Relaxed structures: SnGeBi4Se8

In a sheet of SnGeBi4Se8, every Bi atom was replaced by As or Sb. Each began in the structure of SnGeBi4Se8, and the atoms and the in-plane lattice relaxed within its symmetry.

A sheet of SnGeBi4Se8, relaxed in PBEsol (VASP):
14
Lattice="7.0624 0 0 0 4.081 0 0 0 23.715" pbc="T T F"
Se 7.06 0 6.554
Se 3.523 2.041 6.559
Bi 2.351 0 8.13
Bi 5.884 2.041 8.127
Se 4.708 0 10.079
Se 1.167 2.041 10.089
Bi 7.056 0 12.009
Bi 3.531 2.041 11.989
Se 2.357 0 13.617
Se 5.872 2.041 13.634
Ge 4.739 0 15.79
Sn 1.175 2.041 15.787
Se 6.941 0 17.139
Se 3.666 2.041 17.057

A sheet of SnGeBi4Se8, relaxed in LDA (GPAW):
14
Lattice="6.9972 0 0 0 4.0414 0 0 0 23.715" pbc="T T F"
Se 0.001 0 6.6
Se 3.493 2.021 6.605
Bi 2.332 0 8.168
Bi 5.832 2.021 8.165
Se 4.666 0 10.103
Se 1.157 2.021 10.113
Bi 6.992 0 12.02
Bi 3.5 2.021 12.001
Se 2.337 0 13.627
Se 5.818 2.021 13.642
Ge 4.688 0 15.721
Sn 1.163 2.021 15.739
Se 3.632 2.021 16.986
Se 6.87 0 17.068

A sheet of SnGeAs4Se8, relaxed in PBEsol (VASP):
14
Lattice="6.616 0 0 0 3.8135 0 0 0 22.462" pbc="T T F"
Se 0.009 0 6.377
Se 3.297 1.907 6.358
As 2.196 0 7.716
As 5.54 1.907 7.844
Se 4.425 0 9.513
Se 1.08 1.907 9.504
As 6.581 0 11.135
As 3.319 1.907 11.258
Se 2.21 0 12.68
Se 5.489 1.907 12.671
Ge 4.435 0 14.931
Sn 1.103 1.907 14.883
Se 3.404 1.907 16.324
Se 6.532 0 16.387

A sheet of SnGeAs4Se8, relaxed in LDA (GPAW):
14
Lattice="6.5615 0 0 0 3.7825 0 0 0 22.462" pbc="T T F"
Se 0.006 0 6.421
Se 3.275 1.891 6.411
As 2.185 0 7.778
As 5.488 1.891 7.863
Se 4.385 0 9.536
Se 1.079 1.891 9.534
As 6.537 0 11.17
As 3.288 1.891 11.248
Se 2.196 0 12.685
Se 5.446 1.891 12.685
Sn 1.09 1.891 14.832
Ge 4.392 0 14.859
Se 3.377 1.891 16.247
Se 6.468 0 16.314

A sheet of SnGeSb4Se8, relaxed in PBEsol (VASP):
14
Lattice="6.922 0 0 0 3.9906 0 0 0 22.9934" pbc="T T F"
Se 0.007 0 6.295
Se 3.461 1.995 6.297
Sb 2.314 0 7.834
Sb 5.778 1.995 7.841
Se 4.618 0 9.714
Se 1.146 1.995 9.724
Sb 6.915 0 11.578
Sb 3.463 1.995 11.564
Se 2.315 0 13.163
Se 5.753 1.995 13.18
Sn 1.141 1.995 15.347
Ge 4.631 0 15.361
Se 3.574 1.995 16.674
Se 6.799 0 16.75

A sheet of SnGeSb4Se8, relaxed in LDA (GPAW):
14
Lattice="6.8599 0 0 0 3.9538 0 0 0 22.9934" pbc="T T F"
Se 0.008 0 6.344
Se 3.432 1.977 6.347
Sb 2.295 0 7.872
Sb 5.727 1.977 7.876
Se 4.577 0 9.739
Se 1.137 1.977 9.75
Sb 6.854 0 11.593
Sb 3.432 1.977 11.578
Se 2.295 0 13.17
Se 5.701 1.977 13.187
Ge 4.584 0 15.292
Sn 1.132 1.977 15.298
Se 3.544 1.977 16.599
Se 6.733 0 16.676
